Relaxed structures: La3Pt9ZnB2

In La3Pt9ZnB2, one B atom in 4 was replaced by N or P. All runs used one cell of 30 atoms, in which the atoms and the lattice relaxed.

La3Pt9ZnB2 (P-3m1), relaxed in r2SCAN+SOC:
{"group": "P-3m1", "cell": {"a": 5.788, "c": 9.355}, "sites": [["B", "2d", "1/3", "2/3", 0.1514], ["La", "1a", 0, 0, 0], ["La", "2d", "1/3", "2/3", 0.6163], ["Pt", "3e", 0, 0.5, 0], ["Pt", "6i", 0.1653, 0.3305, 0.2877], ["Zn", "1b", 0, 0, 0.5]]}

La3Pt9ZnB2 (P-3m1), relaxed in HSE12s:
{"group": "P-3m1", "cell": {"a": 5.791, "c": 9.319}, "sites": [["B", "2d", "1/3", "2/3", 0.8493], ["La", "1a", 0, 0, 0], ["La", "2d", "1/3", "2/3", 0.3762], ["Pt", "3e", 0, 0.5, 0], ["Pt", "6i", 0.1659, 0.3318, 0.7146], ["Zn", "1b", 0, 0, 0.5]]}

N substituting for B in La3Pt9ZnB2 (P-3m1), 1 in 4, relaxed in r2SCAN:
30
Lattice="5.8099 0 0 -2.905 5.0316 0 0 0 18.6672" pbc="T T T"
Pt -1.427 2.53 0.073
Pt 1.427 2.53 0.073
Pt 0 5.002 0.073
B 2.905 1.677 1.408
Pt 1.437 0.83 2.684
Pt 4.373 0.83 2.684
Pt 2.905 3.372 2.684
La 0 3.354 3.448
Zn 0 0 4.655
La 2.905 1.677 5.652
Pt 0 1.626 6.64
Pt -1.497 4.219 6.64
Pt 1.497 4.219 6.64
N 0 3.354 7.727
La 0 0 9.353
Pt -1.425 2.532 9.436
Pt 1.425 2.532 9.436
Pt 0 5 9.436
B 2.905 1.677 10.669
Pt 1.451 0.838 12.054
Pt 4.359 0.838 12.054
Pt 2.905 3.356 12.054
La 0 3.354 12.868
Zn 0 0 14.006
La 2.905 1.677 15.064
Pt 0 1.67 15.979
Pt -1.459 4.197 15.979
Pt 1.459 4.197 15.979
B 0 3.354 17.262
La 0 0 18.629

N substituting for B in La3Pt9ZnB2 (P-3m1), 1 in 4, relaxed in PBEsol:
30
Lattice="5.7624 0 0 -2.8812 4.9903 0 0 0 18.4806" pbc="T T T"
Pt -1.423 2.505 0.055
Pt 1.423 2.505 0.055
Pt 0 4.97 0.055
B 2.881 1.663 1.396
Pt 1.423 0.822 2.659
Pt 4.339 0.822 2.659
Pt 2.881 3.347 2.659
La 0 3.327 3.45
Zn 0 0 4.625
La 2.881 1.663 5.595
Pt 0 1.62 6.596
Pt -1.478 4.18 6.596
Pt 1.478 4.18 6.596
N 0 3.327 7.709
La 0 0 9.297
Pt -1.421 2.507 9.281
Pt 1.421 2.507 9.281
Pt 0 4.967 9.281
B 2.881 1.663 10.55
Pt 1.441 0.832 11.918
Pt 4.322 0.832 11.918
Pt 2.881 3.327 11.918
La 0 3.327 12.768
Zn 0 0 13.862
La 2.881 1.663 14.918
Pt 0 1.651 15.827
Pt -1.451 4.165 15.827
Pt 1.451 4.165 15.827
B 0 3.327 17.095
La 0 0 18.459

N substituting for B in La3Pt9ZnB2 (P-3m1), 1 in 4, relaxed in r2SCAN+SOC:
30
Lattice="5.8011 0 0 -2.9005 5.0239 0 0 0 18.693" pbc="T T T"
Pt -1.421 2.529 0.083
Pt 1.421 2.529 0.083
Pt 0 4.99 0.083
B 2.901 1.675 1.406
Pt 1.433 0.828 2.678
Pt 4.368 0.828 2.678
Pt 2.901 3.369 2.678
La 0 3.349 3.463
Zn 0 0 4.653
La 2.901 1.675 5.627
Pt 0 1.625 6.647
Pt -1.494 4.212 6.647
Pt 1.494 4.212 6.647
N 0 3.349 7.731
La 0 0 9.354
Pt -1.417 2.531 9.47
Pt 1.417 2.531 9.47
Pt 0 4.985 9.47
B 2.901 1.675 10.695
Pt 1.445 0.834 12.064
Pt 4.356 0.834 12.064
Pt 2.901 3.356 12.064
La 0 3.349 12.909
Zn 0 0 14.027
La 2.901 1.675 15.065
Pt 0 1.668 16.004
Pt -1.456 4.19 16.004
Pt 1.456 4.19 16.004
B 0 3.349 17.289
La 0 0 18.645

N substituting for B in La3Pt9ZnB2 (P-3m1), 1 in 4, relaxed in HSE06:
30
Lattice="5.8119 0 0 -2.9059 5.0332 0 0 0 18.5447" pbc="T T T"
Pt -1.44 2.524 0.044
Pt 1.44 2.524 0.044
Pt 0 5.018 0.044
B 2.906 1.678 1.401
Pt 1.442 0.833 2.658
Pt 4.369 0.833 2.658
Pt 2.906 3.368 2.658
La 0 3.355 3.424
Zn 0 0 4.648
La 2.906 1.678 5.695
Pt 0 1.631 6.643
Pt -1.493 4.218 6.643
Pt 1.493 4.218 6.643
N 0 3.355 7.716
La 0 0 9.33
Pt -1.44 2.524 9.298
Pt 1.44 2.524 9.298
Pt 0 5.018 9.298
B 2.906 1.678 10.571
Pt 1.459 0.842 11.94
Pt 4.353 0.842 11.94
Pt 2.906 3.348 11.94
La 0 3.355 12.761
Zn 0 0 13.909
La 2.906 1.678 15.024
Pt 0 1.67 15.901
Pt -1.46 4.198 15.901
Pt 1.46 4.198 15.901
B 0 3.355 17.155
La 0 0 18.537

P substituting for B in La3Pt9ZnB2 (P-3m1), 1 in 4, relaxed in r2SCAN:
30
Lattice="5.7577 0 0 -2.8789 4.9863 0 0 0 19.475" pbc="T T T"
Pt -1.414 2.508 0.03
Pt 1.414 2.508 0.03
Pt 0 4.957 0.03
B 2.879 1.662 1.377
Pt 1.425 0.823 2.669
Pt 4.333 0.823 2.669
Pt 2.879 3.341 2.669
La 0 3.324 3.464
Zn 0 0 4.65
La 2.879 1.662 5.643
Pt 0 1.639 6.666
Pt -1.46 4.167 6.666
Pt 1.46 4.167 6.666
P 0 3.324 8.319
La 0 0 9.361
Pt -1.377 2.529 10.257
Pt 1.377 2.529 10.257
Pt 0 4.915 10.257
B 2.879 1.662 11.451
Pt 1.392 0.804 12.694
Pt 4.366 0.804 12.694
Pt 2.879 3.379 12.694
La 0 3.324 13.585
Zn 0 0 14.708
La 2.879 1.662 15.675
Pt 0 1.655 16.698
Pt -1.446 4.159 16.698
Pt 1.446 4.159 16.698
B 0 3.324 18.004
La 0 0 19.37

P substituting for B in La3Pt9ZnB2 (P-3m1), 1 in 4, relaxed in PBEsol:
30
Lattice="5.7125 0 0 -2.8562 4.9471 0 0 0 19.322" pbc="T T T"
Pt -1.409 2.485 0.009
Pt 1.409 2.485 0.009
Pt 0 4.925 0.009
B 2.856 1.649 1.359
Pt 1.412 0.815 2.638
Pt 4.3 0.815 2.638
Pt 2.856 3.317 2.638
La 0 3.298 3.462
Zn 0 0 4.611
La 2.856 1.649 5.58
Pt 0 1.628 6.612
Pt -1.446 4.133 6.612
Pt 1.446 4.133 6.612
P 0 3.298 8.267
La 0 0 9.291
Pt -1.366 2.509 10.178
Pt 1.366 2.509 10.178
Pt 0 4.875 10.178
B 2.856 1.649 11.365
Pt 1.379 0.796 12.59
Pt 4.334 0.796 12.59
Pt 2.856 3.355 12.59
La 0 3.298 13.506
Zn 0 0 14.598
La 2.856 1.649 15.55
Pt 0 1.636 16.58
Pt -1.439 4.129 16.58
Pt 1.439 4.129 16.58
B 0 3.298 17.867
La 0 0 19.231

P substituting for B in La3Pt9ZnB2 (P-3m1), 1 in 4, relaxed in r2SCAN+SOC:
30
Lattice="5.7476 0 0 -2.8738 4.9776 0 0 0 19.4971" pbc="T T T"
Pt -1.409 2.505 0.035
Pt 1.409 2.505 0.035
Pt 0 4.946 0.035
B 2.874 1.659 1.377
Pt 1.42 0.82 2.662
Pt 4.328 0.82 2.662
Pt 2.874 3.338 2.662
La 0 3.318 3.5
Zn 0 0 4.651
La 2.874 1.659 5.631
Pt 0 1.638 6.672
Pt -1.455 4.158 6.672
Pt 1.455 4.158 6.672
P 0 3.318 8.334
La 0 0 9.356
Pt -1.37 2.528 10.283
Pt 1.37 2.528 10.283
Pt 0 4.9 10.283
B 2.874 1.659 11.464
Pt 1.386 0.8 12.698
Pt 4.362 0.8 12.698
Pt 2.874 3.377 12.698
La 0 3.318 13.634
Zn 0 0 14.722
La 2.874 1.659 15.682
Pt 0 1.653 16.717
Pt -1.443 4.151 16.717
Pt 1.443 4.151 16.717
B 0 3.318 18.027
La 0 0 19.383

P substituting for B in La3Pt9ZnB2 (P-3m1), 1 in 4, relaxed in HSE12s:
30
Lattice="5.7573 0 0 -2.8787 4.986 0 0 0 19.3698" pbc="T T T"
Pt -1.418 2.505 0.018
Pt 1.418 2.505 0.018
Pt 0 4.962 0.018
B 2.879 1.662 1.363
Pt 1.431 0.826 2.635
Pt 4.326 0.826 2.635
Pt 2.879 3.334 2.635
La 0 3.324 3.385
Zn 0 0 4.625
La 2.879 1.662 5.655
Pt 0 1.639 6.664
Pt -1.459 4.166 6.664
Pt 1.459 4.166 6.664
P 0 3.324 8.284
La 0 0 9.361
Pt -1.386 2.524 10.174
Pt 1.386 2.524 10.174
Pt 0 4.925 10.174
B 2.879 1.662 11.382
Pt 1.4 0.808 12.609
Pt 4.357 0.808 12.609
Pt 2.879 3.369 12.609
La 0 3.324 13.444
Zn 0 0 14.632
La 2.879 1.662 15.621
Pt 0 1.656 16.643
Pt -1.444 4.158 16.643
Pt 1.444 4.158 16.643
B 0 3.324 17.911
La 0 0 19.285

P substituting for B in La3Pt9ZnB2 (P-3m1), 1 in 4, relaxed in HSE06:
30
Lattice="5.756 0 0 -2.878 4.9848 0 0 0 19.4093" pbc="T T T"
Pt -1.418 2.504 0.017
Pt 1.418 2.504 0.017
Pt 0 4.961 0.017
B 2.878 1.662 1.364
Pt 1.429 0.825 2.641
Pt 4.327 0.825 2.641
Pt 2.878 3.335 2.641
La 0 3.323 3.401
Zn 0 0 4.631
La 2.878 1.662 5.657
Pt 0 1.636 6.673
Pt -1.461 4.167 6.673
Pt 1.461 4.167 6.673
P 0 3.323 8.296
La 0 0 9.378
Pt -1.384 2.524 10.198
Pt 1.384 2.524 10.198
Pt 0 4.921 10.198
B 2.878 1.662 11.406
Pt 1.397 0.807 12.637
Pt 4.359 0.807 12.637
Pt 2.878 3.371 12.637
La 0 3.323 13.49
Zn 0 0 14.664
La 2.878 1.662 15.648
Pt 0 1.654 16.675
Pt -1.446 4.158 16.675
Pt 1.446 4.158 16.675
B 0 3.323 17.949
La 0 0 19.323
